Relaxed structures: Y2Fe2CSn2

In Y2Fe2CSn2, one Fe atom in 8 was replaced by Mn or Ru. All runs used one cell of 28 atoms, in which the atoms and the lattice relaxed.

Mn substituting for Fe in Y2Fe2CSn2 (C2/m), 1 in 8, spin-polarized, relaxed in PBEsol:
28
Lattice="0 -8.125 0 4.2996 4.0625 -5.6356 6.7653 -4.0625 5.6313" pbc="T T T"
Y 3.651 -2.039 -4.145
Y 3.651 2.039 -4.145
Sn 8.65 -6.1 -1.678
Sn 3.121 -4.063 -1.682
Sn 8.65 -2.025 -1.678
Sn 3.123 0 -1.696
Y 6.181 -4.063 -1.505
Y 6.178 0 -1.488
Fe 3.829 -6.094 -0.42
Fe 9.366 -4.063 -0.443
Fe 3.829 -2.031 -0.42
Fe 9.359 0 -0.43
C 0.014 -8.125 0.009
C 5.526 -6.094 -0.002
C 5.526 -2.031 -0.002
Mn 1.721 -8.125 0.446
Fe 7.223 -6.095 0.421
Fe 1.691 -4.063 0.41
Fe 7.223 -2.03 0.421
Y 4.891 -8.125 1.508
Y 4.884 -4.063 1.494
Sn 7.95 -8.125 1.674
Sn 2.417 -6.074 1.693
Sn 7.952 -4.063 1.665
Sn 2.417 -2.051 1.693
Y 7.413 -10.166 4.128
Y 7.413 -6.084 4.128
C 6.761 -8.125 5.62

Ru substituting for Fe in Y2Fe2CSn2 (C2/m), 1 in 8, relaxed in PBEsol:
28
Lattice="0 -8.1325 0 4.2957 4.0662 -5.6508 6.7915 -4.0662 5.671" pbc="T T T"
Y 3.644 -2.025 -4.165
Y 3.644 2.025 -4.165
Sn 8.667 -6.095 -1.667
Sn 3.14 -4.066 -1.691
Sn 8.667 -2.037 -1.667
Sn 3.173 0 -1.734
Y 6.193 -4.066 -1.498
Y 6.206 0 -1.446
Fe 3.837 -6.102 -0.402
Fe 9.389 -4.066 -0.414
Fe 3.837 -2.03 -0.402
Fe 9.336 0 -0.414
C 5.536 -6.097 0.019
C 5.536 -2.035 0.019
C 11.013 0 0
Fe 7.237 -6.096 0.438
Fe 1.698 -4.066 0.393
Fe 7.237 -2.036 0.438
Ru 1.732 -8.132 0.451
Y 4.891 -8.132 1.528
Y 4.923 -4.066 1.517
Sn 7.955 -8.132 1.703
Sn 2.441 -6.021 1.739
Sn 7.975 -4.066 1.697
Sn 2.441 -2.112 1.739
Y 7.437 -10.145 4.141
Y 7.437 -6.119 4.141
C 6.791 -8.132 5.656

Ru substituting for Fe in Y2Fe2CSn2 (C2/m), 1 in 8, relaxed in r2SCAN:
28
Lattice="0 -8.2259 0 4.3702 4.1129 -5.704 6.8404 -4.1129 5.6721" pbc="T T T"
Y 3.706 -2.048 -4.198
Y 3.706 2.048 -4.198
Sn 8.764 -6.165 -1.692
Sn 3.177 -4.113 -1.684
Sn 8.764 -2.061 -1.692
Sn 3.204 0 -1.729
Y 6.27 -4.113 -1.541
Y 6.28 0 -1.496
Fe 9.511 -4.113 -0.46
Fe 9.455 0 -0.459
Fe 3.902 -6.173 -0.423
Fe 3.902 -2.053 -0.423
C 5.601 -6.168 -0.009
C 5.601 -2.057 -0.009
C 11.128 0 -0.048
Ru 1.728 -8.226 0.448
Fe 7.301 -6.167 0.404
Fe 1.698 -4.113 0.39
Fe 7.301 -2.059 0.404
Y 4.942 -8.226 1.515
Y 4.97 -4.113 1.504
Sn 8.06 -4.113 1.642
Sn 8.041 -8.226 1.651
Sn 2.47 -6.094 1.707
Sn 2.47 -2.132 1.707
Y 7.5 -10.257 4.127
Y 7.5 -6.195 4.127
C 6.84 -8.226 5.659
